Computed properties of ScAl3AsS3 (Immm)

ScAl3AsS3 was built from Sc4AsS3 (I4/mmm) by replacing 75% of the Sc by Al in an ordered pattern.

Method
We optimised the atoms and lattice with plane-wave r2SCAN, keeping the symmetry. For comparison we relaxed it with the hybrid HSE06 and PBEsol.

Computing times, on virtual CPUs of a shared AMD EPYC server
Method | k-points | One run
r2SCAN | 10×10×10 | 73 s on 1 CPU
PBEsol | 10×10×10 | 50 s on 1 CPU
HSE06 | 8×8×8 | 45 s on 8 CPUs
One run is the wall time to compute the 8-atom cell from scratch, at fixed geometry with those k-points, plus any analysis of its bands, orbitals and charges, which differs between methods.

A machine-learned potential finds that this structure, once disturbed, distorts and gains at least 38 meV per atom. The formation energy's elemental references include the S8 molecule. HSE06 tends to make a metal's bands too wide and its moments too large, so a GGA is often nearer to measurement. The density of states is a broadened average over interpolated bands, and can be 20% or more from the value at the Fermi level itself.

Structure
data_ScAl3AsS3
_symmetry_space_group_name_H-M 'Immm'
_symmetry_Int_Tables_number 71
_cell_length_a 5.187
_cell_length_b 5.355
_cell_length_c 10.396
_cell_angle_alpha 90
_cell_angle_beta 90
_cell_angle_gamma 90
loop_
_atom_site_label
_atom_site_fract_x
_atom_site_fract_y
_atom_site_fract_z
S1 0 0 0.5
S2 0.5 0 0.2457
Al1 0.5 0 0
Sc1 0 0.5 0
Al2 0 0 0.2484
As1 0 0 0

Properties
Property | Method and value
Formation energy (eV/atom) | r2SCAN gives −0.838, HSE06 gives −0.803, PBEsol gives −0.807
Volume per atom (Å³) | r2SCAN gives 18.05, HSE06 gives 18.08, PBEsol gives 17.54
Density of states within 0.4 eV of E_F (states/eV per atom) | r2SCAN gives 0.49, HSE06 gives 0.40, PBEsol gives 0.50

It has no band gap in r2SCAN, and the states at the Fermi level are mainly Sc d and Al s. It has none in HSE06 either.

Stability
At 0 K, r2SCAN finds it unstable, with imaginary vibration at the zone centre (down to 139i cm⁻¹).